Computed properties of AgCuSb2 (P-3m1)

AgCuSb2 was derived from AgCuSn2 (P-3m1; itself made from NiAuSn2 by substitution) by replacing Sn by Sb.

We optimised the atoms and lattice with plane-wave PBEsol, keeping the symmetry. For comparison we relaxed it with the machine-learned potential PET-OMat-S.

Computing times, on virtual CPUs of a shared Intel Xeon (Granite Rapids) server
Method | k-points | Work | Runs | Total CPU time
PBEsol | 11×11×7 | 5 cells of 4 atoms, relaxed, some with phonons, elastic constants, plasma energy and resistivity | 131 | 22 h
r2SCAN | 11×11×7 | 2 cells of 4 atoms, relaxed, with phonons, elastic constants and plasma energy | 40 | 2.2 h
PET-OMat-S | n/a | 5 cells of 4 atoms, relaxed, some with phonons and elastic constants | 97 | 0.4 min
This crystal was computed as one of a series. A total includes any relaxation, mostly from another method's geometry, and further runs for band edges, spin states, other properties or references, whose cells and meshes can differ.

PBEsol: This metal's shear constants change too much with the k-mesh or smearing to give. The plasma energy is the unscreened one, from the bands' slopes on the Fermi surface, which was sampled on a fine grid of its own, and not on the k-mesh. It is not the plasmon's energy, which is shifted by transitions between bands. Among metals that have been measured, Drude fits to optical data mostly come within 10% of such values for simple and noble metals. They are up to about 40% lower for transition metals and their compounds, and lower still for strongly correlated ones. The mean over directions is a root mean square. The resistivity is only the part that phonons cause in a perfect, ordered crystal, by the Boltzmann equation with harmonic phonons and no thermal expansion. In tests, half of 39 compounds measured 1.2 to 2 times PBEsol's, in part from their defects. A third measured more, carbides often several times as much, and a few somewhat less. The mean over directions is the inverse of the mean conductivity, and is near a polycrystal's value.

The crystal is trigonal (P-3m1). Its primitive cell in extended XYZ format, in Å:
4
Lattice="4.2526 0 0 -2.1263 3.6829 0 0 0 5.3468" pbc="T T T"
Cu 0 0 0
Ag 0 0 2.673
Sb 0 2.455 1.171
Sb 2.126 1.228 4.176

Formation energy (eV/atom): PBEsol gives 0.040, PET-OMat-S gives 0.056
Volume per atom (Å³): PBEsol gives 20.94, PET-OMat-S gives 22.16
Resistivity from phonons at 300 K (mean over directions), in μΩ cm: PBEsol gives 15.5
Drude plasma energy (mean over directions), in eV: PBEsol gives 7.09

It has no band gap in PBEsol.

At 0 K, PBEsol finds no imaginary vibration in a supercell of 72 atoms. In PBEsol it is unstable against its elements.